Relaxed structures: Cd3ZnO4

Biaxial strain was applied to Cd3ZnO4 in the (110) plane. Positive strain is tensile. Indices refer to the conventional cell of the ordered crystal (P-43m). The atoms and the rest of the lattice relaxed, so that the only stress is the imposed one.

Cd3ZnO4 (P-43m), relaxed in HSE06 (our DFT code):
{"group": "P-43m", "cell": {"a": 4.943}, "sites": [["Cd", "3c", 0, 0.5, 0.5], ["O", "4e", 0.2332, 0.2332, 0.2332], ["Zn", "1a", 0, 0, 0]]}

Cd3ZnO4 (P-43m), relaxed in vdW-DF3-opt1 (Quantum ESPRESSO):
{"group": "P-43m", "cell": {"a": 4.942}, "sites": [["Cd", "3c", 0, 0.5, 0.5], ["O", "4e", 0.2316, 0.2316, 0.2316], ["Zn", "1a", 0, 0, 0]]}

Cd3ZnO4 (P-43m), relaxed in r2SCAN+D3(BJ)-ATM (our DFT code):
{"group": "P-43m", "cell": {"a": 4.924}, "sites": [["Cd", "3c", 0, 0.5, 0.5], ["O", "4e", 0.2317, 0.2317, 0.2317], ["Zn", "1a", 0, 0, 0]]}

Cd3ZnO4 (P-43m), relaxed in HISS (our DFT code):
{"group": "P-43m", "cell": {"a": 4.911}, "sites": [["Cd", "3c", 0, 0.5, 0.5], ["O", "4e", 0.2333, 0.2333, 0.2333], ["Zn", "1a", 0, 0, 0]]}

Cd3ZnO4 (P-43m), -1% biaxial strain in the (110) plane, relaxed in HSE06 (our DFT code):
{"group": "Cmm2", "cell": {"a": 6.921, "b": 7.071, "c": 4.894}, "sites": [["Cd", "2b", 0, 0.5, 0.005], ["Cd", "4c", 0.25, 0.25, 0.5027], ["O", "4d", 0.234, 0, 0.7643], ["O", "4e", 0, 0.2326, 0.2302], ["Zn", "2a", 0, 0, 0.0005]]}

Cd3ZnO4 (P-43m), -1% biaxial strain in the (110) plane, relaxed in PBEsol (our DFT code):
{"group": "Cmm2", "cell": {"a": 6.888, "b": 7.047, "c": 4.871}, "sites": [["Cd", "2b", 0, 0.5, 0.0059], ["Cd", "4c", 0.25, 0.25, 0.503], ["O", "4d", 0.2329, 0, 0.7652], ["O", "4e", 0, 0.2312, 0.2286], ["Zn", "2a", 0, 0, 0.0005]]}

Cd3ZnO4 (P-43m), -1% biaxial strain in the (110) plane, relaxed in r2SCAN (our DFT code):
{"group": "Cmm2", "cell": {"a": 6.91, "b": 7.07, "c": 4.886}, "sites": [["Cd", "2b", 0, 0.5, 0.0063], ["Cd", "4c", 0.25, 0.25, 0.503], ["O", "4d", 0.2328, 0, 0.7654], ["O", "4e", 0, 0.2309, 0.2283], ["Zn", "2a", 0, 0, 0.0003]]}

Cd3ZnO4 (P-43m), -1% biaxial strain in the (110) plane, relaxed in r2SCAN+D3(BJ)-ATM (our DFT code):
{"group": "Cmm2", "cell": {"a": 6.893, "b": 7.055, "c": 4.874}, "sites": [["Cd", "2b", 0, 0.5, 0.0066], ["Cd", "4c", 0.25, 0.25, 0.5031], ["O", "4d", 0.2328, 0, 0.7653], ["O", "4e", 0, 0.2308, 0.2282], ["Zn", "2a", 0, 0, 0.0002]]}

Cd3ZnO4 (P-43m), -1% biaxial strain in the (110) plane, relaxed in HISS (our DFT code):
{"group": "Cmm2", "cell": {"a": 6.876, "b": 7.026, "c": 4.862}, "sites": [["Cd", "2b", 0, 0.5, 0.005], ["Cd", "4c", 0.25, 0.25, 0.5027], ["O", "4d", 0.2341, 0, 0.7642], ["O", "4e", 0, 0.2327, 0.2303], ["Zn", "2a", 0, 0, 0.0005]]}

Cd3ZnO4 (P-43m), -1% biaxial strain in the (110) plane, relaxed in WC (SIESTA):
{"group": "Cmm2", "cell": {"a": 6.915, "b": 7.074, "c": 4.889}, "sites": [["Cd", "2b", 0, 0.5, 0.0063], ["Cd", "4c", 0.25, 0.25, 0.5031], ["O", "4d", 0.233, 0, 0.7652], ["O", "4e", 0, 0.231, 0.2285], ["Zn", "2a", 0, 0, 0]]}

Cd3ZnO4 (P-43m), -0.5% biaxial strain in the (110) plane, relaxed in HSE06 (our DFT code):
{"group": "Cmm2", "cell": {"a": 6.956, "b": 7.031, "c": 4.919}, "sites": [["Cd", "2b", 0, 0.5, 0.0024], ["Cd", "4c", 0.25, 0.25, 0.5013], ["O", "4d", 0.2336, 0, 0.7656], ["O", "4e", 0, 0.2329, 0.2317], ["Zn", "2a", 0, 0, 0.0003]]}

Cd3ZnO4 (P-43m), -0.5% biaxial strain in the (110) plane, relaxed in PBEsol (our DFT code):
{"group": "Cmm2", "cell": {"a": 6.923, "b": 7.003, "c": 4.895}, "sites": [["Cd", "2b", 0, 0.5, 0.0029], ["Cd", "4c", 0.25, 0.25, 0.5015], ["O", "4d", 0.2324, 0, 0.7666], ["O", "4e", 0, 0.2316, 0.2303], ["Zn", "2a", 0, 0, 0.0002]]}

Cd3ZnO4 (P-43m), -0.5% biaxial strain in the (110) plane, relaxed in r2SCAN (our DFT code):
{"group": "Cmm2", "cell": {"a": 6.945, "b": 7.025, "c": 4.911}, "sites": [["Cd", "2b", 0, 0.5, 0.003], ["Cd", "4c", 0.25, 0.25, 0.5015], ["O", "4d", 0.2322, 0, 0.7669], ["O", "4e", 0, 0.2313, 0.2301], ["Zn", "2a", 0, 0, 0.0002]]}

Cd3ZnO4 (P-43m), -0.5% biaxial strain in the (110) plane, relaxed in r2SCAN+D3(BJ)-ATM (our DFT code):
{"group": "Cmm2", "cell": {"a": 6.928, "b": 7.009, "c": 4.899}, "sites": [["Cd", "2b", 0, 0.5, 0.0032], ["Cd", "4c", 0.25, 0.25, 0.5015], ["O", "4d", 0.2322, 0, 0.7669], ["O", "4e", 0, 0.2312, 0.23], ["Zn", "2a", 0, 0, 0.0001]]}

Cd3ZnO4 (P-43m), -0.5% biaxial strain in the (110) plane, relaxed in HISS (our DFT code):
{"group": "Cmm2", "cell": {"a": 6.91, "b": 6.985, "c": 4.886}, "sites": [["Cd", "2b", 0, 0.5, 0.0025], ["Cd", "4c", 0.25, 0.25, 0.5013], ["O", "4d", 0.2337, 0, 0.7654], ["O", "4e", 0, 0.233, 0.2319], ["Zn", "2a", 0, 0, 0.0002]]}

Cd3ZnO4 (P-43m), -0.5% biaxial strain in the (110) plane, relaxed in WC (SIESTA):
{"group": "Cmm2", "cell": {"a": 6.95, "b": 7.027, "c": 4.914}, "sites": [["Cd", "2b", 0, 0.5, 0.003], ["Cd", "4c", 0.25, 0.25, 0.5015], ["O", "4d", 0.2324, 0, 0.7667], ["O", "4e", 0, 0.2315, 0.2303], ["Zn", "2a", 0, 0, 0.0001]]}

Cd3ZnO4 (P-43m), +0.5% biaxial strain in the (110) plane, relaxed in HSE06 (our DFT code):
{"group": "Cmm2", "cell": {"a": 6.951, "b": 7.026, "c": 4.968}, "sites": [["Cd", "2b", 0, 0.5, 0.0023], ["Cd", "4c", 0.25, 0.25, 0.5013], ["O", "4d", 0.2335, 0, 0.7654], ["O", "4e", 0, 0.2329, 0.232], ["Zn", "2a", 0, 0, 0.0003]]}

Cd3ZnO4 (P-43m), +0.5% biaxial strain in the (110) plane, relaxed in PBEsol (our DFT code):
{"group": "Cmm2", "cell": {"a": 6.914, "b": 6.993, "c": 4.945}, "sites": [["Cd", "2b", 0, 0.5, 0.0028], ["Cd", "4c", 0.25, 0.25, 0.5014], ["O", "4d", 0.2324, 0, 0.7665], ["O", "4e", 0, 0.2315, 0.2306], ["Zn", "2a", 0, 0, 0.0002]]}

Cd3ZnO4 (P-43m), +0.5% biaxial strain in the (110) plane, relaxed in r2SCAN (our DFT code):
{"group": "Cmm2", "cell": {"a": 6.935, "b": 7.015, "c": 4.96}, "sites": [["Cd", "2b", 0, 0.5, 0.0029], ["Cd", "4c", 0.25, 0.25, 0.5014], ["O", "4d", 0.2322, 0, 0.7667], ["O", "4e", 0, 0.2313, 0.2304], ["Zn", "2a", 0, 0, 0.0002]]}

Cd3ZnO4 (P-43m), +0.5% biaxial strain in the (110) plane, relaxed in r2SCAN+D3(BJ)-ATM (our DFT code):
{"group": "Cmm2", "cell": {"a": 6.917, "b": 6.998, "c": 4.948}, "sites": [["Cd", "2b", 0, 0.5, 0.0031], ["Cd", "4c", 0.25, 0.25, 0.5015], ["O", "4d", 0.2321, 0, 0.7667], ["O", "4e", 0, 0.2312, 0.2303], ["Zn", "2a", 0, 0, 0.0001]]}

Cd3ZnO4 (P-43m), +0.5% biaxial strain in the (110) plane, relaxed in HISS (our DFT code):
{"group": "Cmm2", "cell": {"a": 6.905, "b": 6.98, "c": 4.936}, "sites": [["Cd", "2b", 0, 0.5, 0.0023], ["Cd", "4c", 0.25, 0.25, 0.5013], ["O", "4d", 0.2337, 0, 0.7652], ["O", "4e", 0, 0.233, 0.2322], ["Zn", "2a", 0, 0, 0.0002]]}

Cd3ZnO4 (P-43m), +0.5% biaxial strain in the (110) plane, relaxed in WC (SIESTA):
{"group": "Cmm2", "cell": {"a": 6.935, "b": 7.019, "c": 4.963}, "sites": [["Cd", "2b", 0, 0.5, 0.0028], ["Cd", "4c", 0.25, 0.25, 0.5015], ["O", "4d", 0.2322, 0, 0.7665], ["O", "4e", 0, 0.2315, 0.2304], ["Zn", "2a", 0, 0, 0.0003]]}

Cd3ZnO4 (P-43m), +1% biaxial strain in the (110) plane, relaxed in HSE06 (our DFT code):
{"group": "Cmm2", "cell": {"a": 6.913, "b": 7.061, "c": 4.993}, "sites": [["Cd", "2b", 0, 0.5, 0.0044], ["Cd", "4c", 0.25, 0.25, 0.5025], ["O", "4d", 0.2339, 0, 0.7641], ["O", "4e", 0, 0.2326, 0.231], ["Zn", "2a", 0, 0, 0.0005]]}

Cd3ZnO4 (P-43m), +1% biaxial strain in the (110) plane, relaxed in PBEsol (our DFT code):
{"group": "Cmm2", "cell": {"a": 6.87, "b": 7.028, "c": 4.969}, "sites": [["Cd", "2b", 0, 0.5, 0.0054], ["Cd", "4c", 0.25, 0.25, 0.5028], ["O", "4d", 0.2328, 0, 0.765], ["O", "4e", 0, 0.2312, 0.2293], ["Zn", "2a", 0, 0, 0.0005]]}

Cd3ZnO4 (P-43m), +1% biaxial strain in the (110) plane, relaxed in r2SCAN (our DFT code):
{"group": "Cmm2", "cell": {"a": 6.892, "b": 7.05, "c": 4.985}, "sites": [["Cd", "2b", 0, 0.5, 0.0056], ["Cd", "4c", 0.25, 0.25, 0.5028], ["O", "4d", 0.2326, 0, 0.7651], ["O", "4e", 0, 0.2308, 0.2291], ["Zn", "2a", 0, 0, 0.0004]]}

Cd3ZnO4 (P-43m), +1% biaxial strain in the (110) plane, relaxed in LDA (VASP):
{"group": "Cmm2", "cell": {"a": 6.807, "b": 6.969, "c": 4.928}, "sites": [["Cd", "2b", 0, 0.5, 0.006], ["Cd", "4c", 0.25, 0.25, 0.5029], ["O", "4d", 0.2321, 0, 0.7654], ["O", "4e", 0, 0.2303, 0.2284], ["Zn", "2a", 0, 0, 0.0004]]}

Cd3ZnO4 (P-43m), +1% biaxial strain in the (110) plane, relaxed in vdW-DF3-opt1 (Quantum ESPRESSO):
{"group": "Cmm2", "cell": {"a": 6.898, "b": 7.059, "c": 4.991}, "sites": [["Cd", "2b", 0, 0.5, 0.0058], ["Cd", "4c", 0.25, 0.25, 0.5029], ["O", "4d", 0.2324, 0, 0.7652], ["O", "4e", 0, 0.2307, 0.2288], ["Zn", "2a", 0, 0, 0.0004]]}

Cd3ZnO4 (P-43m), +1% biaxial strain in the (110) plane, relaxed in r2SCAN+D3(BJ)-ATM (our DFT code):
{"group": "Cmm2", "cell": {"a": 6.873, "b": 7.033, "c": 4.973}, "sites": [["Cd", "2b", 0, 0.5, 0.0059], ["Cd", "4c", 0.25, 0.25, 0.5029], ["O", "4d", 0.2326, 0, 0.7651], ["O", "4e", 0, 0.2307, 0.2289], ["Zn", "2a", 0, 0, 0.0003]]}

Cd3ZnO4 (P-43m), +1% biaxial strain in the (110) plane, relaxed in HISS (our DFT code):
{"group": "Cmm2", "cell": {"a": 6.867, "b": 7.015, "c": 4.96}, "sites": [["Cd", "2b", 0, 0.5, 0.0045], ["Cd", "4c", 0.25, 0.25, 0.5025], ["O", "4d", 0.234, 0, 0.7639], ["O", "4e", 0, 0.2327, 0.2311], ["Zn", "2a", 0, 0, 0.0005]]}

Cd3ZnO4 (P-43m), +1% biaxial strain in the (110) plane, relaxed in WC (SIESTA):
{"group": "Cmm2", "cell": {"a": 6.89, "b": 7.054, "c": 4.988}, "sites": [["Cd", "2b", 0, 0.5, 0.0049], ["Cd", "4c", 0.25, 0.25, 0.5029], ["O", "4d", 0.2324, 0, 0.7649], ["O", "4e", 0, 0.2312, 0.2291], ["Zn", "2a", 0, 0, 0.0011]]}

Cd3ZnO4 (P-43m), +1% biaxial strain in the (110) plane, other dimensions held, relaxed in HSE06 (our DFT code):
{"group": "Cmm2", "cell": {"a": 6.991, "b": 7.061, "c": 4.993}, "sites": [["Cd", "2b", 0, 0.5, 0.002], ["Cd", "4c", 0.25, 0.25, 0.5012], ["O", "4d", 0.2336, 0, 0.7654], ["O", "4e", 0, 0.2331, 0.2323], ["Zn", "2a", 0, 0, 0.0002]]}

Cd3ZnO4 (P-43m), +1% biaxial strain in the (110) plane, other dimensions held, relaxed in PBEsol (our DFT code):
{"group": "Cmm2", "cell": {"a": 6.958, "b": 7.028, "c": 4.969}, "sites": [["Cd", "2b", 0, 0.5, 0.0023], ["Cd", "4c", 0.25, 0.25, 0.5012], ["O", "4d", 0.2324, 0, 0.7666], ["O", "4e", 0, 0.2317, 0.2309], ["Zn", "2a", 0, 0, 0.0002]]}

Cd3ZnO4 (P-43m), +1% biaxial strain in the (110) plane, other dimensions held, relaxed in r2SCAN (our DFT code):
{"group": "Cmm2", "cell": {"a": 6.98, "b": 7.05, "c": 4.985}, "sites": [["Cd", "2b", 0, 0.5, 0.0023], ["Cd", "4c", 0.25, 0.25, 0.5012], ["O", "4d", 0.2322, 0, 0.7668], ["O", "4e", 0, 0.2315, 0.2307], ["Zn", "2a", 0, 0, 0.0002]]}

Cd3ZnO4 (P-43m), +1% biaxial strain in the (110) plane, other dimensions held, relaxed in r2SCAN+D3(BJ)-ATM (our DFT code):
{"group": "Cmm2", "cell": {"a": 6.963, "b": 7.033, "c": 4.973}, "sites": [["Cd", "2b", 0, 0.5, 0.0024], ["Cd", "4c", 0.25, 0.25, 0.5012], ["O", "4d", 0.2321, 0, 0.7668], ["O", "4e", 0, 0.2314, 0.2306], ["Zn", "2a", 0, 0, 0.0002]]}

Cd3ZnO4 (P-43m), +1% biaxial strain in the (110) plane, other dimensions held, relaxed in HISS (our DFT code):
{"group": "Cmm2", "cell": {"a": 6.945, "b": 7.015, "c": 4.96}, "sites": [["Cd", "2b", 0, 0.5, 0.002], ["Cd", "4c", 0.25, 0.25, 0.5012], ["O", "4d", 0.2338, 0, 0.7653], ["O", "4e", 0, 0.2332, 0.2324], ["Zn", "2a", 0, 0, 0.0002]]}

Cd3ZnO4 (P-43m), +1% biaxial strain in the (110) plane, other dimensions held, relaxed in WC (SIESTA):
{"group": "Cmm2", "cell": {"a": 6.984, "b": 7.054, "c": 4.988}, "sites": [["Cd", "2b", 0, 0.5, 0.0023], ["Cd", "4c", 0.25, 0.25, 0.5012], ["O", "4d", 0.2323, 0, 0.7667], ["O", "4e", 0, 0.2316, 0.2308], ["Zn", "2a", 0, 0, 0.0002]]}
